Relaxed structures: SrAuZn2Sn

In SrAuZn2Sn, every Au atom was replaced by Cu, Ag or Cd. Each began in the structure of SrAuZn2Sn, and the atoms and the lattice relaxed within its symmetry.

SrAuZn2Sn (Imm2), relaxed in PBEsol (our DFT code):
{"group": "Imm2", "cell": {"a": 4.321, "b": 4.382, "c": 11.522}, "sites": [["Au", "2a", 0, 0, 0.607], ["Sn", "2b", 0, 0.5, 0.7509], ["Sr", "2a", 0, 0, 0.9993], ["Zn", "2a", 0, 0, 0.3872], ["Zn", "2b", 0, 0.5, 0.251]]}

SrAuZn2Sn (Imm2), relaxed in LDA (VASP):
{"group": "Imm2", "cell": {"a": 4.273, "b": 4.336, "c": 11.388}, "sites": [["Au", "2a", 0, 0, 0.607], ["Sn", "2b", 0, 0.5, 0.7514], ["Sr", "2a", 0, 0, 0.9989], ["Zn", "2a", 0, 0, 0.3868], ["Zn", "2b", 0, 0.5, 0.2515]]}

SrAuZn2Sn (Imm2), relaxed in N12 (VASP):
{"group": "Imm2", "cell": {"a": 4.303, "b": 4.358, "c": 11.745}, "sites": [["Au", "2a", 0, 0, 0.6049], ["Sn", "2b", 0, 0.5, 0.7512], ["Sr", "2a", 0, 0, 0.9987], ["Zn", "2a", 0, 0, 0.389], ["Zn", "2b", 0, 0.5, 0.2519]]}

SrAuZn2Sn (Imm2), relaxed in r2SCAN+rVV10+SOC (our DFT code):
{"group": "Imm2", "cell": {"a": 4.336, "b": 4.405, "c": 11.458}, "sites": [["Au", "2a", 0, 0, 0.608], ["Sn", "2b", 0, 0.5, 0.7509], ["Sr", "2a", 0, 0, 0.9997], ["Zn", "2a", 0, 0, 0.3868], ["Zn", "2b", 0, 0.5, 0.2502]]}

SrAuZn2Sn (Imm2), relaxed in HSE06 (our DFT code):
{"group": "Imm2", "cell": {"a": 4.376, "b": 4.47, "c": 11.682}, "sites": [["Au", "2a", 0, 0, 0.6078], ["Sn", "2b", 0, 0.5, 0.7489], ["Sr", "2a", 0, 0, 0.9993], ["Zn", "2a", 0, 0, 0.3878], ["Zn", "2b", 0, 0.5, 0.2517]]}

SrCuZn2Sn (Imm2), relaxed in PBEsol (our DFT code):
{"group": "Imm2", "cell": {"a": 4.293, "b": 4.313, "c": 11.028}, "sites": [["Cu", "2a", 0, 0, 0.6152], ["Sn", "2b", 0, 0.5, 0.7443], ["Sr", "2a", 0, 0, 0.9985], ["Zn", "2a", 0, 0, 0.3942], ["Zn", "2b", 0, 0.5, 0.2434]]}

SrCuZn2Sn (Imm2), relaxed in N12 (VASP):
{"group": "Imm2", "cell": {"a": 4.286, "b": 4.305, "c": 11.186}, "sites": [["Cu", "2a", 0, 0, 0.6136], ["Sn", "2b", 0, 0.5, 0.7441], ["Sr", "2a", 0, 0, 0.9987], ["Zn", "2a", 0, 0, 0.3946], ["Zn", "2b", 0, 0.5, 0.2446]]}

SrCuZn2Sn (Imm2), relaxed in r2SCAN+rVV10+SOC (our DFT code):
{"group": "Imm2", "cell": {"a": 4.316, "b": 4.339, "c": 11.012}, "sites": [["Cu", "2a", 0, 0, 0.616], ["Sn", "2b", 0, 0.5, 0.7443], ["Sr", "2a", 0, 0, 0.9983], ["Zn", "2a", 0, 0, 0.3934], ["Zn", "2b", 0, 0.5, 0.2435]]}

SrCuZn2Sn (Imm2), relaxed in HSE06 (our DFT code):
{"group": "Imm2", "cell": {"a": 4.376, "b": 4.389, "c": 11.271}, "sites": [["Cu", "2a", 0, 0, 0.6155], ["Sn", "2b", 0, 0.5, 0.7436], ["Sr", "2a", 0, 0, 0.9986], ["Zn", "2a", 0, 0, 0.3936], ["Zn", "2b", 0, 0.5, 0.2442]]}

SrAgZn2Sn (Imm2), relaxed in PBEsol (our DFT code):
{"group": "Imm2", "cell": {"a": 4.329, "b": 4.394, "c": 11.556}, "sites": [["Ag", "2a", 0, 0, 0.6082], ["Sn", "2b", 0, 0.5, 0.7497], ["Sr", "2a", 0, 0, 0.9967], ["Zn", "2a", 0, 0, 0.3869], ["Zn", "2b", 0, 0.5, 0.254]]}

SrAgZn2Sn (Imm2), relaxed in N12 (VASP):
{"group": "Imm2", "cell": {"a": 4.307, "b": 4.379, "c": 11.793}, "sites": [["Ag", "2a", 0, 0, 0.6065], ["Sn", "2b", 0, 0.5, 0.7499], ["Sr", "2a", 0, 0, 0.9961], ["Zn", "2a", 0, 0, 0.3886], ["Zn", "2b", 0, 0.5, 0.2546]]}

SrAgZn2Sn (Imm2), relaxed in r2SCAN+rVV10+SOC (our DFT code):
{"group": "Imm2", "cell": {"a": 4.348, "b": 4.421, "c": 11.546}, "sites": [["Ag", "2a", 0, 0, 0.6083], ["Sn", "2b", 0, 0.5, 0.7498], ["Sr", "2a", 0, 0, 0.997], ["Zn", "2a", 0, 0, 0.3857], ["Zn", "2b", 0, 0.5, 0.2547]]}

SrAgZn2Sn (Imm2), relaxed in HSE06 (our DFT code):
{"group": "Imm2", "cell": {"a": 4.392, "b": 4.48, "c": 11.8}, "sites": [["Ag", "2a", 0, 0, 0.6081], ["Sn", "2b", 0, 0.5, 0.7483], ["Sr", "2a", 0, 0, 0.9964], ["Zn", "2a", 0, 0, 0.3869], ["Zn", "2b", 0, 0.5, 0.2559]]}

SrCdZn2Sn (Imm2), relaxed in PBEsol (our DFT code):
{"group": "Imm2", "cell": {"a": 4.385, "b": 4.431, "c": 11.796}, "sites": [["Cd", "2a", 0, 0, 0.6048], ["Sn", "2b", 0, 0.5, 0.7545], ["Sr", "2a", 0, 0, 0.9923], ["Zn", "2a", 0, 0, 0.3848], ["Zn", "2b", 0, 0.5, 0.2592]]}

SrCdZn2Sn (Imm2), relaxed in LDA (VASP):
{"group": "Imm2", "cell": {"a": 4.329, "b": 4.375, "c": 11.653}, "sites": [["Cd", "2a", 0, 0, 0.6046], ["Sn", "2b", 0, 0.5, 0.7546], ["Sr", "2a", 0, 0, 0.9925], ["Zn", "2a", 0, 0, 0.3847], ["Zn", "2b", 0, 0.5, 0.2591]]}

SrCdZn2Sn (Imm2), relaxed in N12 (VASP):
{"group": "Imm2", "cell": {"a": 4.35, "b": 4.425, "c": 12.041}, "sites": [["Cd", "2a", 0, 0, 0.6037], ["Sn", "2b", 0, 0.5, 0.7542], ["Sr", "2a", 0, 0, 0.991], ["Zn", "2a", 0, 0, 0.3865], ["Zn", "2b", 0, 0.5, 0.2601]]}

SrCdZn2Sn (Imm2), relaxed in r2SCAN+rVV10+SOC (our DFT code):
{"group": "Imm2", "cell": {"a": 4.402, "b": 4.455, "c": 11.8}, "sites": [["Cd", "2a", 0, 0, 0.6049], ["Sn", "2b", 0, 0.5, 0.7545], ["Sr", "2a", 0, 0, 0.9931], ["Zn", "2a", 0, 0, 0.3841], ["Zn", "2b", 0, 0.5, 0.259]]}

SrCdZn2Sn (Imm2), relaxed in HSE06 (our DFT code):
{"group": "Imm2", "cell": {"a": 4.412, "b": 4.432, "c": 12.277}, "sites": [["Cd", "2a", 0, 0, 0.604], ["Sn", "2b", 0, 0.5, 0.7553], ["Sr", "2a", 0, 0, 0.992], ["Zn", "2a", 0, 0, 0.3875], ["Zn", "2b", 0, 0.5, 0.2568]]}

SrCuZn2Sn (Imm2), held on the lattice of SrAuZn2Sn, relaxed in r2SCAN (our DFT code):
{"group": "Imm2", "cell": {"a": 4.368, "b": 4.439, "c": 11.528}, "sites": [["Cu", "2a", 0, 0, 0.6162], ["Sn", "2b", 0, 0.5, 0.7439], ["Sr", "2a", 0, 0, 0.9993], ["Zn", "2a", 0, 0, 0.3941], ["Zn", "2b", 0, 0.5, 0.2421]]}

SrCuZn2Sn (Imm2), held on the lattice of SrAuZn2Sn, relaxed in PBEsol (our DFT code):
{"group": "Imm2", "cell": {"a": 4.321, "b": 4.381, "c": 11.523}, "sites": [["Cu", "2a", 0, 0, 0.6146], ["Sn", "2b", 0, 0.5, 0.7439], ["Sr", "2a", 0, 0, 0.9998], ["Zn", "2a", 0, 0, 0.3952], ["Zn", "2b", 0, 0.5, 0.2421]]}

SrCuZn2Sn (Imm2), held on the lattice of SrAuZn2Sn, relaxed in N12 (VASP):
{"group": "Imm2", "cell": {"a": 4.303, "b": 4.359, "c": 11.747}, "sites": [["Cu", "2a", 0, 0, 0.6121], ["Sn", "2b", 0, 0.5, 0.7435], ["Sr", "2a", 0, 0, 0], ["Zn", "2a", 0, 0, 0.3953], ["Zn", "2b", 0, 0.5, 0.2446]]}

SrCuZn2Sn (Imm2), held on the lattice of SrAuZn2Sn, relaxed in r2SCAN+rVV10+SOC (our DFT code):
{"group": "Imm2", "cell": {"a": 4.337, "b": 4.405, "c": 11.46}, "sites": [["Cu", "2a", 0, 0, 0.6157], ["Sn", "2b", 0, 0.5, 0.7439], ["Sr", "2a", 0, 0, 0.9992], ["Zn", "2a", 0, 0, 0.3941], ["Zn", "2b", 0, 0.5, 0.2428]]}

SrCuZn2Sn (Imm2), held on the lattice of SrAuZn2Sn, relaxed in HSE06 (our DFT code):
{"group": "Imm2", "cell": {"a": 4.376, "b": 4.471, "c": 11.68}, "sites": [["Cu", "2a", 0, 0, 0.6151], ["Sn", "2b", 0, 0.5, 0.7425], ["Sr", "2a", 0, 0, 0.9995], ["Zn", "2a", 0, 0, 0.394], ["Zn", "2b", 0, 0.5, 0.2445]]}
